Relaxed structures: Ga4N3P

In Ga4N3P, every Ga atom was replaced by Al or In. Each began in the structure of Ga4N3P, and the atoms and the lattice relaxed within its symmetry.

Al4N3P (I-42m), relaxed in PBEsol (Quantum ESPRESSO):
{"group": "I-42m", "cell": {"a": 4.707, "c": 9.0}, "sites": [["Al", "8i", 0.2184, 0.2184, 0.8617], ["N", "2a", 0, 0, 0], ["N", "4d", 0, 0.5, 0.25], ["P", "2b", 0, 0, 0.5]]}

In4N3P (I-42m), relaxed in r2SCAN (VASP):
{"group": "I-42m", "cell": {"a": 5.253, "c": 10.311}, "sites": [["In", "8i", 0.2246, 0.2246, 0.8648], ["N", "2a", 0, 0, 0], ["N", "4d", 0, 0.5, 0.25], ["P", "2b", 0, 0, 0.5]]}

In4N3P (I-42m), relaxed in PBEsol (Quantum ESPRESSO):
{"group": "I-42m", "cell": {"a": 5.24, "c": 10.272}, "sites": [["In", "8i", 0.2244, 0.2244, 0.8646], ["N", "2a", 0, 0, 0], ["N", "4d", 0, 0.5, 0.25], ["P", "2b", 0, 0, 0.5]]}

Al4N3P (I-42m), held on the lattice of Ga4N3P, relaxed in r2SCAN (VASP):
{"group": "I-42m", "cell": {"a": 4.764, "c": 9.401}, "sites": [["Al", "8i", 0.22, 0.22, 0.8633], ["N", "2a", 0, 0, 0], ["N", "4d", 0, 0.5, 0.25], ["P", "2b", 0, 0, 0.5]]}

Al4N3P (I-42m), held on the lattice of Ga4N3P, relaxed in PBEsol (Quantum ESPRESSO):
{"group": "I-42m", "cell": {"a": 4.759, "c": 9.365}, "sites": [["Al", "8i", 0.2192, 0.2192, 0.8629], ["N", "2a", 0, 0, 0], ["N", "4d", 0, 0.5, 0.25], ["P", "2b", 0, 0, 0.5]]}
